Tetragonal K2NaLiTe2 from first principles

K2NaLiTe2 was built from K2NaLiS2 (P-4m2) by replacing S by Te.

How was it computed?
The geometry is from PBEsol (Quantum ESPRESSO, 45 Ry cutoff) under symmetry constraints. Single-point runs followed with the hybrid HSE06 (VASP).

Computing times, on virtual CPUs of a shared Intel Xeon server
Method | k-points | One run
PBEsol (Quantum ESPRESSO) | 6×6×4 | 4 min on 1 CPU
r2SCAN (VASP) | 6×6×4 | not given
LC-ωPBE (VASP) | 3×3×2 | not given
HSE06 (VASP) | 3×3×2 | not given
One run is the wall time to compute the 6-atom cell from scratch, at fixed geometry with those k-points, plus any analysis of its bands, orbitals and charges, which differs between methods.

Spin-orbit coupling is left out of the gap, though the crystal holds Te. A mobility here is the drift mobility that phonons alone allow, with no impurities, defects or alloy disorder; a Hall mobility can be 0.6 to 2 times that. It is from the Boltzmann equation at its own method's geometry, with bands fitted to a separate HSE06 run and spin–orbit coupling added. The phonons and couplings are PBEsol's, as the program for them takes no meta-GGA. The phonons are adjusted to match the speeds of sound and zone-centre vibrations of that method, and PBEsol's permittivity is lowered by a rule tuned to measured ones. In tests with r2SCAN the mobility was 0.7 to 1.2 times the highest measured one for the purest crystals (Si, Ge, GaAs and InP). Across 33 crystals this ratio was typically 1.3, as it was with PBEsol, and between 0.8 and 5 in four cases out of five. A change of under about 10% can be numerical.

Where are the atoms?
The crystal is tetragonal (P-4m2). Its primitive cell in fractional coordinates:
a, b, c = 4.887, 4.887, 7.951 Å; α, β, γ = 90°, 90°, 90°
Li 0.5 0.5 0
Na 0 0 0
Te 0 0.5 0.7841
Te 0.5 0 0.2159
K 0 0.5 0.3425
K 0.5 0 0.6575

What does the calculation predict?
Property | Method and value
Band gap (eV) | PBEsol gives 2.22, HSE06 gives 3.14
Formation energy (eV/atom) | PBEsol gives −1.002
Volume per atom (Å³) | PBEsol gives 31.65
Electron mobility at 300 K (mean over directions), in cm²/(V s) | PBEsol gives 91.3

In PBEsol the gap is direct; the valence edge is mainly Te p. LC-ωPBE typically makes a semiconductor's gap 4.5 eV too wide. The hybrid LC-ωPBE in the program VASP disagrees on the band gap, giving 7.73 eV. AK13 in the program VASP disagrees on the band gap, giving 5.27 eV.

What is known of its stability?
At 0 K, PBEsol finds no imaginary vibration at the zone centre.